Relaxed structures: HfMoCN

Biaxial strain was applied to HfMoCN in the (0001) plane. Positive strain is tensile. The atoms and the rest of the lattice relaxed, so that the only stress is the imposed one.

HfMoCN (P3m1), -1% biaxial strain in the (0001) plane, relaxed in PBEsol (GPAW):
{"group": "P3m1", "cell": {"a": 2.942, "c": 5.758}, "sites": [["C", "1b", "1/3", "2/3", 0.9796], ["Hf", "1c", "2/3", "1/3", 0.251], ["Mo", "1c", "2/3", "1/3", 0.7517], ["N", "1b", "1/3", "2/3", 0.5177]]}

HfMoCN (P3m1), -2% biaxial strain in the (0001) plane, relaxed in PBEsol (GPAW):
{"group": "P3m1", "cell": {"a": 2.913, "c": 5.778}, "sites": [["C", "1b", "1/3", "2/3", 0.9794], ["Hf", "1c", "2/3", "1/3", 0.251], ["Mo", "1c", "2/3", "1/3", 0.7517], ["N", "1b", "1/3", "2/3", 0.5178]]}

HfMoCN (P3m1), -3% biaxial strain in the (0001) plane, relaxed in PBEsol (GPAW):
{"group": "P3m1", "cell": {"a": 2.883, "c": 5.8}, "sites": [["C", "1b", "1/3", "2/3", 0.9793], ["Hf", "1c", "2/3", "1/3", 0.2511], ["Mo", "1c", "2/3", "1/3", 0.7516], ["N", "1b", "1/3", "2/3", 0.518]]}

HfMoCN (P3m1), -3% biaxial strain in the (0001) plane, other dimensions held, relaxed in PBEsol (GPAW):
{"group": "P3m1", "cell": {"a": 2.883, "c": 5.739}, "sites": [["C", "1b", "1/3", "2/3", 0.9799], ["Hf", "1c", "2/3", "1/3", 0.2511], ["Mo", "1c", "2/3", "1/3", 0.7515], ["N", "1b", "1/3", "2/3", 0.5175]]}
